Mg2Cu3P (P63/mmc)

The starting structure is a calculated one from the Alexandria database (agm003209938).

The geometry is from r2SCAN (our DFT code, 500 eV cutoff) under symmetry constraints. Single-point runs followed with the hybrid HSE06 (our DFT code). Values from PBEsol (our DFT code) and the machine-learned potential PET-OMat-S follow a separate relaxation.

Computing times, on virtual CPUs of a shared Intel Xeon server
Method | k-points | One run
r2SCAN (our DFT code) | 7×7×4 | 94 s on 1 CPU
r2SCAN (VASP) | 7×7×4 | not given
PBEsol (our DFT code) | 7×7×4 | 39 s on 1 CPU
r2SCAN (our DFT code, second run) | 7×7×4 | 52 s on 1 CPU
HSE06 (our DFT code) | 7×7×4 | 70 s on 8 CPUs
HISS (our DFT code) | 7×7×4 | 72 s on 8 CPUs
PET-OMat-S | n/a | under 1 s on 1 CPU
One run is the wall time to compute the 12-atom cell from scratch, at fixed geometry with those k-points, plus any analysis of its bands, orbitals and charges, which differs between methods.

The formation energy's elemental references include orthorhombic P. HSE06 tends to make a metal's bands too wide and its moments too large, so a GGA is often nearer to measurement. The density of states is a broadened average over interpolated bands, and can be 20% or more from the value at the Fermi level itself.

{"space_group": "P63/mmc (No. 194)", "abc_angstrom": [4.979, 4.979, 7.734], "angles": [90, 90, 120], "sites": [["Mg", "4f", 0.3333, 0.6667, 0.0631], ["P", "2a", 0, 0, 0], ["Cu", "6h", 0.3385, 0.1693, 0.25]]}

Property | Method and value
Formation energy (eV/atom) | r2SCAN gives −0.256, PBEsol gives −0.267, PET-OMat-S gives −0.248
Volume per atom (Å³) | r2SCAN gives 13.84, PBEsol gives 13.70, PET-OMat-S gives 14.28
Bulk modulus (GPa) | PBEsol gives 107, PET-OMat-S gives 95
Density of states within 0.4 eV of E_F (states/eV per atom) | r2SCAN gives 0.19, HSE06 gives 0.15, PBEsol gives 0.22
Shear modulus (GPa) | PBEsol gives 57, PET-OMat-S gives 44
Debye temperature from elasticity (K) | PBEsol gives 447, PET-OMat-S gives 399
Highest phonon at Γ (cm⁻¹) | PBEsol gives 354, PET-OMat-S gives 322

It has no band gap in r2SCAN. It has none in HSE06 or HISS either.

At 0 K, PBEsol finds no imaginary vibration at the zone centre.